Crystal record: IrPtNiGa (P4/nmm)

This crystal was derived from Pt2NiGa (I4/mmm) by making a 1 + 1 superlattice of Pt and Au (001) planes, then replacing Au by Ir.

PBEsol: plane-wave DFT (our DFT code), gave the structure
HSE06: hybrid DFT (our DFT code), relaxed for itself
PBEsol+SOC: plane-wave DFT (VASP), at the PBEsol geometry

Computing times, on virtual CPUs of a shared AMD EPYC server
Method | k-points | One run
PBEsol (our DFT code) | 9×9×5 | 56 s on 1 CPU
PBEsol+SOC (VASP) | 9×9×5 | not given
r2SCAN (GPAW) | 9×9×5 | not given
mBEEF (VASP) | 9×9×5 | not given
HISS (our DFT code) | 7×7×4 | 84 s on 8 CPUs
HSE06 (our DFT code) | 7×7×4 | 94 s on 8 CPUs
PBEsol+DMFT (w2dynamics) | 10×10×6 | not given
One run is the wall time to compute the 8-atom cell from scratch, at fixed geometry with those k-points, plus any analysis of its bands, orbitals and charges, which differs between methods. DMFT's k-points and times are for primitive cells, which can have fewer atoms, and one run covers its bands and all the iterations of its loop.

A machine-learned potential finds that this structure, once disturbed, distorts and gains at least 6 meV per atom. HSE06 tends to make a metal's bands too wide and its moments too large, so a GGA is often nearer to measurement. The density of states is a broadened average over interpolated bands, and can be 20% or more from the value at the Fermi level itself. Bulk IrPtNiGa was computed with parallel spins. At its relaxed geometry under PBEsol, the lower of two antiparallel starts ends within 15 meV per magnetic atom, so the true order is left open.

The crystal is tetragonal (P4/nmm). Its primitive cell in extended XYZ format, in Å:
8
Lattice="0 -3.8994 0 -3.8994 0 0 0 0 -7.0194" pbc="T T T"
Ni 0 0 -6.96
Ni -1.95 -1.95 -3.569
Ga -1.95 -1.95 -7.005
Ga 0 0 -3.524
Ir 0 -1.95 -5.265
Ir -1.95 0 -5.265
Pt -1.95 0 -1.755
Pt 0 -1.95 -1.755

At 0 K, PBEsol finds no imaginary vibration at the zone centre, though HSE06 finds it unstable, with imaginary vibration at the zone centre (down to 297i cm⁻¹).

Property | Method and value
Formation energy (eV/atom) | PBEsol gives −0.283
Spin moment per atom (μB) | PBEsol gives 0.24, HSE06 gives 0.40, PBEsol+SOC gives 0.18
Volume per atom (Å³) | PBEsol gives 13.34
Density of states at E_F (states/eV per atom) | PBEsol gives 1.02, HSE06 gives 0.23, PBEsol+SOC gives 1.05
Highest phonon at Γ (cm⁻¹) | PBEsol gives 248

It has no band gap in PBEsol, and the states at the Fermi level are mainly Ni d and Ir d. It has none in HISS or HSE06 either. Dynamical mean-field theory (PBEsol+DMFT in w2dynamics; U = 8.5 eV and J = 0.93 eV on Ni d) describes the paramagnet at 600 K. Such results depend on U and J. The paramagnet is a Fermi liquid. It has a mass enhancement of 1.4 and no large unscreened d moment.